Relaxed structures: K2CdGeSe4

In K2CdGeSe4, every K atom was replaced by Rb or Ag. Each began in the structure of K2CdGeSe4, and the atoms and the lattice relaxed within its symmetry.

K2CdGeSe4 (I-4), relaxed in PBEsol (GPAW):
{"group": "I-4", "cell": {"a": 7.534, "c": 8.423}, "sites": [["Cd", "2b", 0, 0, 0.5], ["Ge", "2c", 0, 0.5, 0.25], ["K", "2a", 0, 0, 0], ["K", "2d", 0, 0.5, 0.75], ["Se", "8g", 0.163, 0.7168, 0.3932]]}

K2CdGeSe4 (I-4), relaxed in LDA (Quantum ESPRESSO):
{"group": "I-4", "cell": {"a": 7.449, "c": 8.12}, "sites": [["Cd", "2b", 0, 0, 0.5], ["Ge", "2c", 0, 0.5, 0.25], ["K", "2a", 0, 0, 0], ["K", "2d", 0, 0.5, 0.75], ["Se", "8g", 0.1667, 0.7167, 0.395]]}

K2CdGeSe4 (I-4), relaxed in PBEsol+D3 (SIESTA) (doubtful: it relaxed to a cell whose proportions differ from the given one's by over 8%):
{"group": "I-4", "cell": {"a": 7.559, "c": 8.109}, "sites": [["Cd", "2b", 0, 0, 0.5], ["Ge", "2c", 0, 0.5, 0.25], ["K", "2a", 0, 0, 0], ["K", "2d", 0, 0.5, 0.75], ["Se", "8g", 0.1695, 0.7179, 0.3951]]}

Rb2CdGeSe4 (I-4), relaxed in PBEsol (GPAW):
{"group": "I-4", "cell": {"a": 7.684, "c": 8.531}, "sites": [["Cd", "2b", 0, 0, 0.5], ["Ge", "2c", 0, 0.5, 0.25], ["Rb", "2a", 0, 0, 0], ["Rb", "2d", 0, 0.5, 0.75], ["Se", "8g", 0.1527, 0.7199, 0.3897]]}

Rb2CdGeSe4 (I-4), relaxed in r2SCAN (VASP):
{"group": "I-4", "cell": {"a": 7.734, "c": 8.694}, "sites": [["Cd", "2b", 0, 0, 0.5], ["Ge", "2c", 0, 0.5, 0.25], ["Rb", "2a", 0, 0, 0], ["Rb", "2d", 0, 0.5, 0.75], ["Se", "8g", 0.1505, 0.7179, 0.3876]]}

Rb2CdGeSe4 (I-4), relaxed in LDA (Quantum ESPRESSO):
{"group": "I-4", "cell": {"a": 7.596, "c": 8.251}, "sites": [["Cd", "2b", 0, 0, 0.5], ["Ge", "2c", 0, 0.5, 0.25], ["Rb", "2a", 0, 0, 0], ["Rb", "2d", 0, 0.5, 0.75], ["Se", "8g", 0.1565, 0.7204, 0.3903]]}

Rb2CdGeSe4 (I-4), relaxed in PBEsol+D3 (SIESTA):
{"group": "I-4", "cell": {"a": 7.7, "c": 8.3}, "sites": [["Cd", "2b", 0, 0, 0.5], ["Ge", "2c", 0, 0.5, 0.25], ["Rb", "2a", 0, 0, 0], ["Rb", "2d", 0, 0.5, 0.75], ["Se", "8g", 0.1591, 0.7215, 0.3902]]}

Rb2CdGeSe4 (I-4), held on the lattice of K2CdGeSe4, relaxed in HSE06 (VASP):
{"group": "I-4", "cell": {"a": 7.543, "c": 8.82}, "sites": [["Cd", "2b", 0, 0, 0.5], ["Ge", "2c", 0, 0.5, 0.25], ["Rb", "2a", 0, 0, 0], ["Rb", "2d", 0, 0.5, 0.75], ["Se", "8g", 0.1558, 0.7194, 0.3841]]}

Rb2CdGeSe4 (I-4), held on the lattice of K2CdGeSe4, relaxed in PBEsol (GPAW):
{"group": "I-4", "cell": {"a": 7.534, "c": 8.424}, "sites": [["Cd", "2b", 0, 0, 0.5], ["Ge", "2c", 0, 0.5, 0.25], ["Rb", "2a", 0, 0, 0], ["Rb", "2d", 0, 0.5, 0.75], ["Se", "8g", 0.1594, 0.7221, 0.3872]]}

Rb2CdGeSe4 (I-4), held on the lattice of K2CdGeSe4, relaxed in r2SCAN (VASP):
{"group": "I-4", "cell": {"a": 7.576, "c": 8.582}, "sites": [["Cd", "2b", 0, 0, 0.5], ["Ge", "2c", 0, 0.5, 0.25], ["Rb", "2a", 0, 0, 0], ["Rb", "2d", 0, 0.5, 0.75], ["Se", "8g", 0.157, 0.7201, 0.3854]]}

Rb2CdGeSe4 (I-4), held on the lattice of K2CdGeSe4, relaxed in LDA (Quantum ESPRESSO):
{"group": "I-4", "cell": {"a": 7.449, "c": 8.119}, "sites": [["Cd", "2b", 0, 0, 0.5], ["Ge", "2c", 0, 0.5, 0.25], ["Rb", "2a", 0, 0, 0], ["Rb", "2d", 0, 0.5, 0.75], ["Se", "8g", 0.1633, 0.7229, 0.3872]]}
